Relaxed structures: AlPO4

In AlPO4, every P atom was replaced by N, As, Sb or Bi. Each began in the structure of AlPO4, and the atoms and the lattice relaxed within its symmetry.

AlSbO4 (P3221), relaxed in PBE (Quantum ESPRESSO):
{"group": "P3_221", "cell": {"a": 5.324, "c": 12.002}, "sites": [["Al", "3a", 0, 0.4556, "1/3"], ["O", "6c", 0.0951, 0.6944, 0.2179], ["O", "6c", 0.1157, 0.7109, 0.7106], ["Sb", "3b", 0, 0.4531, "5/6"]]}

AlBiO4 (P3221), relaxed in PBE (Quantum ESPRESSO):
{"group": "P3_221", "cell": {"a": 5.3, "c": 12.332}, "sites": [["Al", "3a", 0, 0.447, "1/3"], ["Bi", "3b", 0, 0.4437, "5/6"], ["O", "6c", 0.0594, 0.6669, 0.2161], ["O", "6c", 0.0987, 0.702, 0.701]]}

AlAsO4 (P3221), held on the lattice of AlPO4, relaxed in PBE (Quantum ESPRESSO):
{"group": "P3_221", "cell": {"a": 5.054, "c": 11.166}, "sites": [["Al", "3a", 0, 0.4525, "1/3"], ["As", "3b", 0, 0.4504, "5/6"], ["O", "6c", 0.0971, 0.696, 0.7141], ["O", "6c", 0.1025, 0.7052, 0.2101]]}
